Crystal record: Sc4AlGa3 (Cm)

Sc4AlGa3 was modelled from ScGa (Cmcm) by replacing 25% of the Ga by Al in an ordered pattern.

Method
Structure relaxed by r2SCAN in a DFT program. Relaxed separately: PBEsol and the machine-learned potential PET-OMat-S.

Computing times, on virtual CPUs of a shared Intel Xeon server
Method | k-points | One run
r2SCAN | 7×7×7 | 4.1 min on 1 CPU
PBEsol | 7×7×7 | 2.4 min on 1 CPU
PET-OMat-S | n/a | 1 s on 1 CPU
One run is the wall time to compute the 8-atom cell from scratch, at fixed geometry with those k-points, plus any analysis of its bands, orbitals and charges, which differs between methods.

The density of states is a broadened average over interpolated bands, and can be 20% or more from the value at the Fermi level itself.

Structure
Monoclinic, Cm (No. 8), with a = 7.267 Å, b = 8.212 Å, c = 5.596 Å, β = 108.9°
Sc 2a (0.945, 0, 0.296), 2a (0.455, 0, 0.302), 4b (0.300, 0.253, 0.699)
Al 2a (0.092, 0, 0.853)
Ga 2a (0.582, 0, 0.845), 4b (0.163, 0.249, 0.153)

Properties
Method | Formation energy (eV/atom) | Volume per atom (Å³) | Bulk modulus (GPa) | Density of states within 0.4 eV of E_F (states/eV per atom)
r2SCAN | −0.619 | 19.74 | n/a | 0.81
PBEsol | −0.576 | 19.18 | n/a | 0.90
PET-OMat-S | −0.537 | 20.06 | 64 | n/a

It has no band gap in r2SCAN, and the states at the Fermi level are mainly Sc d.

Stability
At 0 K, r2SCAN finds no imaginary vibration at the zone centre, though PBEsol finds a vibration that is very soft or unstable.